Relaxed structures: PtAl2

In PtAl2, one Al atom in 16 was replaced by Cr or Pd. All runs used one cell of 24 atoms, in which the atoms and the lattice relaxed.

PtAl2 (Fm-3m), relaxed in HSE12:
{"group": "Fm-3m", "cell": {"a": 5.899}, "sites": [["Al", "8c", 0.25, 0.25, 0.25], ["Pt", "4a", 0, 0, 0]]}

Cr substituting for Al in PtAl2 (Fm-3m), 1 in 16, spin-polarized, relaxed in r2SCAN:
{"group": "F-43m", "cell": {"a": 11.819}, "sites": [["Al", "4b", 0, 0, 0.5], ["Al", "4c", 0.25, 0.25, 0.25], ["Al", "4d", 0.25, 0.25, 0.75], ["Al", "24f", 0, 0, 0.2508], ["Al", "24g", 0.0005, 0.25, 0.75], ["Cr", "4a", 0, 0, 0], ["Pt", "16e", 0.125, 0.125, 0.625], ["Pt", "16e", 0.1264, 0.1264, 0.1264]]}

Cr substituting for Al in PtAl2 (Fm-3m), 1 in 16, spin-polarized, relaxed in PBEsol:
{"group": "F-43m", "cell": {"a": 11.791}, "sites": [["Al", "4b", 0, 0, 0.5], ["Al", "4c", 0.25, 0.25, 0.25], ["Al", "4d", 0.25, 0.25, 0.75], ["Al", "24f", 0, 0, 0.2501], ["Al", "24g", 0.0003, 0.25, 0.25], ["Cr", "4a", 0, 0, 0], ["Pt", "16e", 0.125, 0.125, 0.625], ["Pt", "16e", 0.1253, 0.1253, 0.1253]]}

Cr substituting for Al in PtAl2 (Fm-3m), 1 in 16, spin-polarized, relaxed in r2SCAN+rVV10:
{"group": "F-43m", "cell": {"a": 11.794}, "sites": [["Al", "4b", 0, 0, 0.5], ["Al", "4c", 0.25, 0.25, 0.25], ["Al", "4d", 0.25, 0.25, 0.75], ["Al", "24f", 0, 0, 0.2507], ["Al", "24g", 0.0004, 0.25, 0.75], ["Cr", "4a", 0, 0, 0], ["Pt", "16e", 0.125, 0.125, 0.625], ["Pt", "16e", 0.1263, 0.1263, 0.1263]]}

Cr substituting for Al in PtAl2 (Fm-3m), 1 in 16, spin-polarized, relaxed in HSE06:
{"group": "F-43m", "cell": {"a": 11.829}, "sites": [["Al", "4b", 0, 0, 0.5], ["Al", "4c", 0.25, 0.25, 0.25], ["Al", "4d", 0.25, 0.25, 0.75], ["Al", "24f", 0, 0, 0.2511], ["Al", "24g", 0.0009, 0.25, 0.75], ["Cr", "4a", 0, 0, 0], ["Pt", "16e", 0.1251, 0.1251, 0.6251], ["Pt", "16e", 0.1273, 0.1273, 0.1273]]}

Cr substituting for Al in PtAl2 (Fm-3m), 1 in 16, spin-polarized, relaxed in HSE12:
{"group": "F-43m", "cell": {"a": 11.821}, "sites": [["Al", "4b", 0, 0, 0.5], ["Al", "4c", 0.25, 0.25, 0.25], ["Al", "4d", 0.25, 0.25, 0.75], ["Al", "24f", 0, 0, 0.2514], ["Al", "24g", 0.0011, 0.25, 0.75], ["Cr", "4a", 0, 0, 0], ["Pt", "16e", 0.1251, 0.1251, 0.6251], ["Pt", "16e", 0.1275, 0.1275, 0.1275]]}

Pd substituting for Al in PtAl2 (Fm-3m), 1 in 16, relaxed in r2SCAN:
{"group": "F-43m", "cell": {"a": 11.816}, "sites": [["Al", "4b", 0, 0, 0.5], ["Al", "4c", 0.25, 0.25, 0.25], ["Al", "4d", 0.25, 0.25, 0.75], ["Al", "24f", 0, 0, 0.2491], ["Al", "24g", 0, 0.25, 0.25], ["Pd", "4a", 0, 0, 0], ["Pt", "16e", 0.1252, 0.1252, 0.6252], ["Pt", "16e", 0.128, 0.128, 0.128]]}

Pd substituting for Al in PtAl2 (Fm-3m), 1 in 16, relaxed in PBEsol:
{"group": "F-43m", "cell": {"a": 11.797}, "sites": [["Al", "4b", 0, 0, 0.5], ["Al", "4c", 0.25, 0.25, 0.25], ["Al", "4d", 0.25, 0.25, 0.75], ["Al", "24f", 0, 0, 0.2478], ["Al", "24g", 0, 0.25, 0.75], ["Pd", "4a", 0, 0, 0], ["Pt", "16e", 0.1251, 0.1251, 0.6251], ["Pt", "16e", 0.128, 0.128, 0.128]]}

Pd substituting for Al in PtAl2 (Fm-3m), 1 in 16, relaxed in r2SCAN+rVV10:
{"group": "F-43m", "cell": {"a": 11.79}, "sites": [["Al", "4b", 0, 0, 0.5], ["Al", "4c", 0.25, 0.25, 0.25], ["Al", "4d", 0.25, 0.25, 0.75], ["Al", "24f", 0, 0, 0.249], ["Al", "24g", 0.0001, 0.25, 0.25], ["Pd", "4a", 0, 0, 0], ["Pt", "16e", 0.1252, 0.1252, 0.6252], ["Pt", "16e", 0.1279, 0.1279, 0.1279]]}

Pd substituting for Al in PtAl2 (Fm-3m), 1 in 16, relaxed in HSE06:
{"group": "F-43m", "cell": {"a": 11.816}, "sites": [["Al", "4b", 0, 0, 0.5], ["Al", "4c", 0.25, 0.25, 0.25], ["Al", "4d", 0.25, 0.25, 0.75], ["Al", "24f", 0, 0, 0.2489], ["Al", "24g", 0, 0.25, 0.75], ["Pd", "4a", 0, 0, 0], ["Pt", "16e", 0.1252, 0.1252, 0.6252], ["Pt", "16e", 0.1282, 0.1282, 0.1282]]}

Pd substituting for Al in PtAl2 (Fm-3m), 1 in 16, relaxed in HSE12:
{"group": "F-43m", "cell": {"a": 11.805}, "sites": [["Al", "4b", 0, 0, 0.5], ["Al", "4c", 0.25, 0.25, 0.25], ["Al", "4d", 0.25, 0.25, 0.75], ["Al", "24f", 0, 0, 0.2493], ["Al", "24g", 0.0001, 0.25, 0.25], ["Pd", "4a", 0, 0, 0], ["Pt", "16e", 0.1253, 0.1253, 0.6253], ["Pt", "16e", 0.1281, 0.1281, 0.1281]]}
